Relaxed structures: MgZnO2

Biaxial strain was applied to MgZnO2 in the (0001) plane. Positive strain is tensile. The atoms and the rest of the lattice relaxed, so that the only stress is the imposed one.

MgZnO2 (P3m1), -2% biaxial strain in the (0001) plane, relaxed in PBEsol (VASP):
{"group": "P3m1", "cell": {"a": 3.198, "c": 15.767}, "sites": [["Mg", "1a", 0, 0, 0.5002], ["Mg", "1a", 0, 0, 0.8324], ["Mg", "1c", "2/3", "1/3", 0.6662], ["O", "1a", 0, 0, 0.2938], ["O", "1a", 0, 0, 0.6253], ["O", "1a", 0, 0, 0.9578], ["O", "1c", "2/3", "1/3", 0.1263], ["O", "1c", "2/3", "1/3", 0.4613], ["O", "1c", "2/3", "1/3", 0.7913], ["Zn", "1a", 0, 0, 0.1685], ["Zn", "1c", "2/3", "1/3", 0.0011], ["Zn", "1c", "2/3", "1/3", 0.3363]]}

MgZnO2 (P3m1), -1% biaxial strain in the (0001) plane, relaxed in PBEsol (VASP):
{"group": "P3m1", "cell": {"a": 3.231, "c": 15.606}, "sites": [["Mg", "1a", 0, 0, 0.4993], ["Mg", "1a", 0, 0, 0.8317], ["Mg", "1c", "2/3", "1/3", 0.6654], ["O", "1a", 0, 0, 0.2947], ["O", "1a", 0, 0, 0.6261], ["O", "1a", 0, 0, 0.9587], ["O", "1c", "2/3", "1/3", 0.1272], ["O", "1c", "2/3", "1/3", 0.4621], ["O", "1c", "2/3", "1/3", 0.7921], ["Zn", "1a", 0, 0, 0.1676], ["Zn", "1c", "2/3", "1/3", 0.0002], ["Zn", "1c", "2/3", "1/3", 0.3354]]}

MgZnO2 (P3m1), +1% biaxial strain in the (0001) plane, relaxed in PBEsol (VASP):
{"group": "P3m1", "cell": {"a": 3.296, "c": 15.252}, "sites": [["Mg", "1a", 0, 0, 0.4974], ["Mg", "1a", 0, 0, 0.8299], ["Mg", "1c", "2/3", "1/3", 0.6635], ["O", "1a", 0, 0, 0.297], ["O", "1a", 0, 0, 0.6277], ["O", "1a", 0, 0, 0.9607], ["O", "1c", "2/3", "1/3", 0.1293], ["O", "1c", "2/3", "1/3", 0.464], ["O", "1c", "2/3", "1/3", 0.7936], ["Zn", "1a", 0, 0, 0.1657], ["Zn", "1c", "2/3", "1/3", 0.3335], ["Zn", "1c", "2/3", "1/3", 0.9983]]}

MgZnO2 (P3m1), +2% biaxial strain in the (0001) plane, relaxed in PBEsol (VASP):
{"group": "P3m1", "cell": {"a": 3.328, "c": 15.034}, "sites": [["Mg", "1a", 0, 0, 0.4964], ["Mg", "1a", 0, 0, 0.8286], ["Mg", "1c", "2/3", "1/3", 0.6622], ["O", "1a", 0, 0, 0.2984], ["O", "1a", 0, 0, 0.6287], ["O", "1a", 0, 0, 0.9617], ["O", "1c", "2/3", "1/3", 0.1305], ["O", "1c", "2/3", "1/3", 0.4654], ["O", "1c", "2/3", "1/3", 0.7945], ["Zn", "1a", 0, 0, 0.1646], ["Zn", "1c", "2/3", "1/3", 0.3325], ["Zn", "1c", "2/3", "1/3", 0.9969]]}

MgZnO2 (P3m1), +2% biaxial strain in the (0001) plane, other dimensions held, relaxed in PBEsol (VASP):
{"group": "P3m1", "cell": {"a": 3.328, "c": 15.437}, "sites": [["Mg", "1a", 0, 0, 0.4973], ["Mg", "1a", 0, 0, 0.8304], ["Mg", "1c", "2/3", "1/3", 0.6637], ["O", "1a", 0, 0, 0.2966], ["O", "1a", 0, 0, 0.6273], ["O", "1a", 0, 0, 0.9609], ["O", "1c", "2/3", "1/3", 0.1293], ["O", "1c", "2/3", "1/3", 0.4633], ["O", "1c", "2/3", "1/3", 0.7936], ["Zn", "1a", 0, 0, 0.166], ["Zn", "1c", "2/3", "1/3", 0.3334], ["Zn", "1c", "2/3", "1/3", 0.9988]]}
